Relaxed structures: Pt3Au12Ag

In Pt3Au12Ag, one Au atom in 24 (site 4 of 5) was replaced by Zn or Ga. All runs used one cell of 32 atoms, in which the atoms and the lattice relaxed.

Pt3Au12Ag (P4/mmm), relaxed in r2SCAN:
{"group": "P4/mmm", "cell": {"a": 4.047, "c": 16.625}, "sites": [["Ag", "1b", 0, 0, 0.5], ["Au", "1c", 0.5, 0.5, 0], ["Au", "1d", 0.5, 0.5, 0.5], ["Au", "2h", 0.5, 0.5, 0.2486], ["Au", "4i", 0, 0.5, 0.1241], ["Au", "4i", 0, 0.5, 0.3726], ["Pt", "1a", 0, 0, 0], ["Pt", "2g", 0, 0, 0.2481]]}

Pt3Au12Ag (P4/mmm), relaxed in PBEsol:
{"group": "P4/mmm", "cell": {"a": 4.014, "c": 16.433}, "sites": [["Ag", "1b", 0, 0, 0.5], ["Au", "1c", 0.5, 0.5, 0], ["Au", "1d", 0.5, 0.5, 0.5], ["Au", "2h", 0.5, 0.5, 0.2489], ["Au", "4i", 0, 0.5, 0.1242], ["Au", "4i", 0, 0.5, 0.373], ["Pt", "1a", 0, 0, 0], ["Pt", "2g", 0, 0, 0.2485]]}

Pt3Au12Ag (P4/mmm), relaxed in r2SCAN+D3(BJ)-ATM:
{"group": "P4/mmm", "cell": {"a": 4.039, "c": 16.551}, "sites": [["Ag", "1b", 0, 0, 0.5], ["Au", "1c", 0.5, 0.5, 0], ["Au", "1d", 0.5, 0.5, 0.5], ["Au", "2h", 0.5, 0.5, 0.2487], ["Au", "4i", 0, 0.5, 0.1241], ["Au", "4i", 0, 0.5, 0.3728], ["Pt", "1a", 0, 0, 0], ["Pt", "2g", 0, 0, 0.2482]]}

Pt3Au12Ag (P4/mmm), relaxed in HSE06:
{"group": "P4/mmm", "cell": {"a": 4.056, "c": 16.574}, "sites": [["Ag", "1b", 0, 0, 0.5], ["Au", "1c", 0.5, 0.5, 0], ["Au", "1d", 0.5, 0.5, 0.5], ["Au", "2h", 0.5, 0.5, 0.248], ["Au", "4i", 0, 0.5, 0.1238], ["Au", "4i", 0, 0.5, 0.3719], ["Pt", "1a", 0, 0, 0], ["Pt", "2g", 0, 0, 0.2479]]}

Zn substituting for Au (site 4 of 5) in Pt3Au12Ag (P4/mmm), 1 in 24, relaxed in r2SCAN:
32
Lattice="-4.1217 4.0177 0 -4.1217 -4.0177 0 4.1217 0 16.3454" pbc="T T T"
Au -2.054 -2.009 0.034
Au -2.068 2.009 0.034
Pt -4.122 -3.953 0.079
Pt -4.122 -0.065 0.079
Zn -4.122 -2.009 2.016
Au -6.183 0 2.028
Au -2.061 0 2.028
Au -4.122 2.009 2.029
Au -2.051 -2.009 4.031
Pt -4.122 -0.07 3.972
Pt 0 0.07 3.972
Au -2.07 2.009 4.031
Au -4.122 -2.009 6.071
Au -6.183 0 6.059
Au -2.061 0 6.059
Au -4.122 2.009 6.053
Au -2.062 -2.009 8.158
Ag -4.122 0.003 8.157
Ag 0 -0.003 8.157
Au -2.06 2.009 8.158
Au 0 -2.009 10.263
Au -2.061 0 10.252
Au 2.061 0 10.252
Au 0 2.009 10.26
Au -2.065 -2.009 12.298
Pt -4.122 0.002 12.308
Pt 0 -0.002 12.308
Au -2.056 2.009 12.298
Au 0 -2.009 14.339
Au -2.061 0 14.35
Au 2.061 0 14.35
Au 0 2.009 14.353

Zn substituting for Au (site 4 of 5) in Pt3Au12Ag (P4/mmm), 1 in 24, relaxed in PBEsol:
32
Lattice="-4.0754 3.976 0 -4.0754 -3.976 0 4.0754 0 16.2568" pbc="T T T"
Au -2.033 -1.988 0.033
Au -2.042 1.988 0.033
Pt -4.075 -3.924 0.067
Pt -4.075 -0.052 0.067
Zn -4.075 -1.988 2.01
Au -6.113 0 2.02
Au -2.038 0 2.02
Au -4.075 1.988 2.02
Au -2.03 -1.988 4.014
Pt -4.075 -0.057 3.969
Pt 0 0.057 3.969
Au -2.045 1.988 4.014
Au -4.075 -1.988 6.045
Au -6.113 0 6.034
Au -2.038 0 6.034
Au -4.075 1.988 6.031
Au -2.038 -1.988 8.115
Ag -4.075 0.003 8.114
Ag 0 -0.003 8.114
Au -2.037 1.988 8.115
Au 0 -1.988 10.198
Au -2.038 0 10.191
Au 2.038 0 10.191
Au 0 1.988 10.195
Au -2.041 -1.988 12.225
Pt -4.075 0.001 12.234
Pt 0 -0.001 12.234
Au -2.034 1.988 12.225
Au 0 -1.988 14.258
Au -2.038 0 14.267
Au 2.038 0 14.267
Au 0 1.988 14.269

Zn substituting for Au (site 4 of 5) in Pt3Au12Ag (P4/mmm), 1 in 24, relaxed in r2SCAN+D3(BJ)-ATM:
32
Lattice="-4.1087 4.0066 0 -4.1087 -4.0066 0 4.1087 0 16.3067" pbc="T T T"
Au -2.048 -2.003 0.034
Au -2.06 2.003 0.034
Pt -4.109 -3.944 0.077
Pt -4.109 -0.063 0.077
Zn -4.109 -2.003 2.012
Au -6.163 0 2.024
Au -2.054 0 2.024
Au -4.109 2.003 2.025
Au -2.046 -2.003 4.022
Pt -4.109 -0.069 3.967
Pt 0 0.069 3.967
Au -2.063 2.003 4.022
Au -6.163 0 6.047
Au -2.054 0 6.047
Au -4.109 2.003 6.042
Au -4.109 -2.003 6.06
Au -2.055 -2.003 8.139
Ag -4.109 0.003 8.138
Ag 0 -0.003 8.138
Au -2.054 2.003 8.139
Au 0 -2.003 10.235
Au -2.054 0 10.226
Au 2.054 0 10.226
Au 0 2.003 10.232
Au -2.059 -2.003 12.267
Pt -4.109 0.002 12.277
Pt 0 -0.002 12.277
Au -2.05 2.003 12.267
Au 0 -2.003 14.303
Au -2.054 0 14.315
Au 2.054 0 14.315
Au 0 2.003 14.318

Zn substituting for Au (site 4 of 5) in Pt3Au12Ag (P4/mmm), 1 in 24, relaxed in HSE06:
32
Lattice="-4.1188 4.0285 0 -4.1188 -4.0285 0 4.1188 0 16.3439" pbc="T T T"
Au -2.053 -2.014 0.032
Au -2.066 2.014 0.032
Pt -4.119 -3.971 0.073
Pt -4.119 -0.057 0.073
Zn -4.119 -2.014 2.013
Au -6.178 0 2.025
Au -2.059 0 2.025
Au -4.119 2.014 2.025
Au -2.052 -2.014 4.025
Pt -4.119 -0.061 3.976
Pt 0 0.061 3.976
Au -2.067 2.014 4.025
Au -6.178 0 6.049
Au -2.059 0 6.049
Au -4.119 2.014 6.047
Au -4.119 -2.014 6.059
Au -2.06 -2.014 8.157
Ag -4.119 0.002 8.157
Ag 0 -0.002 8.157
Au -2.059 2.014 8.157
Au 0 -2.014 10.271
Au -2.059 0 10.261
Au 2.059 0 10.261
Au 0 2.014 10.269
Au -2.062 -2.014 12.304
Pt -4.119 0.001 12.31
Pt 0 -0.001 12.31
Au -2.057 2.014 12.304
Au 0 -2.014 14.341
Au -2.059 0 14.351
Au 2.059 0 14.351
Au 0 2.014 14.351

Ga substituting for Au (site 4 of 5) in Pt3Au12Ag (P4/mmm), 1 in 24, relaxed in r2SCAN:
32
Lattice="-4.16 3.9837 0 -4.16 -3.9837 0 4.16 0 16.3883" pbc="T T T"
Au -6.162 1.992 0
Au -2.158 1.992 0
Pt -4.16 -3.843 0.123
Pt -4.16 -0.141 0.123
Ga -4.16 -1.992 2.014
Au -6.24 0 2.032
Au -2.08 0 2.032
Au -4.16 1.992 2.035
Pt -4.16 -0.151 3.934
Pt 0 0.151 3.934
Au -2 -1.992 4.074
Au -2.16 1.992 4.074
Au -4.16 -1.992 6.095
Au -6.24 0 6.083
Au -2.08 0 6.083
Au -4.16 1.992 6.088
Au -2.082 -1.992 8.187
Ag -4.16 0 8.186
Ag 0 0 8.186
Au -2.078 1.992 8.187
Au 0 -1.992 10.291
Au -2.08 0 10.28
Au 2.08 0 10.28
Au 0 1.992 10.292
Au -2.084 -1.992 12.325
Pt -4.16 0.007 12.337
Pt 0 -0.007 12.337
Au -2.076 1.992 12.325
Au 0 -1.992 14.37
Au -2.08 0 14.378
Au 2.08 0 14.378
Au 0 1.992 14.372

Ga substituting for Au (site 4 of 5) in Pt3Au12Ag (P4/mmm), 1 in 24, relaxed in PBEsol:
32
Lattice="-4.1094 3.9619 0 -4.1094 -3.9619 0 4.1094 0 16.2281" pbc="T T T"
Au -6.107 1.981 0.006
Au -2.112 1.981 0.006
Pt -4.109 -3.852 0.097
Pt -4.109 -0.11 0.097
Ga -4.109 -1.981 2.001
Au -6.164 0 2.016
Au -2.055 0 2.016
Au -4.109 1.981 2.017
Pt -4.109 -0.116 3.93
Pt 0 0.116 3.93
Au -1.996 -1.981 4.033
Au -2.113 1.981 4.033
Au -4.109 -1.981 6.047
Au -6.164 0 6.029
Au -2.055 0 6.029
Au -4.109 1.981 6.036
Au -2.056 -1.981 8.108
Ag -4.109 0.002 8.104
Ag 0 -0.002 8.104
Au -2.053 1.981 8.108
Au 0 -1.981 10.181
Au -2.055 0 10.174
Au 2.055 0 10.174
Au 0 1.981 10.18
Au -2.058 -1.981 12.199
Pt -4.109 0.005 12.21
Pt 0 -0.005 12.21
Au -2.051 1.981 12.199
Au 0 -1.981 14.224
Au -2.055 0 14.235
Au 2.055 0 14.235
Au 0 1.981 14.23

Ga substituting for Au (site 4 of 5) in Pt3Au12Ag (P4/mmm), 1 in 24, relaxed in r2SCAN+D3(BJ)-ATM:
32
Lattice="-4.1477 3.9748 0 -4.1477 -3.9748 0 4.1477 0 16.334" pbc="T T T"
Au -6.148 1.987 0.002
Au -2.147 1.987 0.002
Pt -4.148 -3.84 0.118
Pt -4.148 -0.135 0.118
Ga -4.148 -1.987 2.009
Au -6.222 0 2.027
Au -2.074 0 2.027
Au -4.148 1.987 2.029
Pt -4.148 -0.145 3.927
Pt 0 0.145 3.927
Au -1.998 -1.987 4.061
Au -2.149 1.987 4.061
Au -4.148 -1.987 6.079
Au -6.222 0 6.065
Au -2.074 0 6.065
Au -4.148 1.987 6.069
Au -2.075 -1.987 8.16
Ag -4.148 0.001 8.158
Ag 0 -0.001 8.158
Au -2.072 1.987 8.16
Au -2.074 0 10.244
Au 2.074 0 10.244
Au 0 -1.987 10.254
Au 0 1.987 10.254
Au -2.078 -1.987 12.283
Pt -4.148 0.006 12.294
Pt 0 -0.006 12.294
Au -2.07 1.987 12.283
Au 0 -1.987 14.32
Au -2.074 0 14.33
Au 2.074 0 14.33
Au 0 1.987 14.326

Ga substituting for Au (site 4 of 5) in Pt3Au12Ag (P4/mmm), 1 in 24, relaxed in HSE06:
32
Lattice="-4.1603 4.0003 0 -4.1603 -4.0003 0 4.1603 0 16.3373" pbc="T T T"
Au -6.177 2 0.004
Au -2.144 2 0.004
Pt -4.16 -3.871 0.118
Pt -4.16 -0.13 0.118
Ga -4.16 -2 2.005
Au -6.24 0 2.023
Au -2.08 0 2.023
Au -4.16 2 2.025
Pt -4.16 -0.137 3.925
Pt 0 0.137 3.925
Au -2.017 -2 4.048
Au -2.143 2 4.048
Au -4.16 -2 6.071
Au -6.241 0 6.051
Au -2.08 0 6.051
Au -4.16 2 6.051
Au -2.082 -2 8.161
Ag -4.16 0.002 8.158
Ag 0 -0.002 8.158
Au -2.079 2 8.161
Au 0 -2 10.271
Au -2.08 0 10.258
Au 2.08 0 10.258
Au 0 2 10.268
Au -2.084 -2 12.295
Pt -4.16 0.004 12.303
Pt 0 -0.004 12.303
Au -2.077 2 12.295
Au 0 -2 14.325
Au -2.08 0 14.34
Au 2.08 0 14.34
Au 0 2 14.335
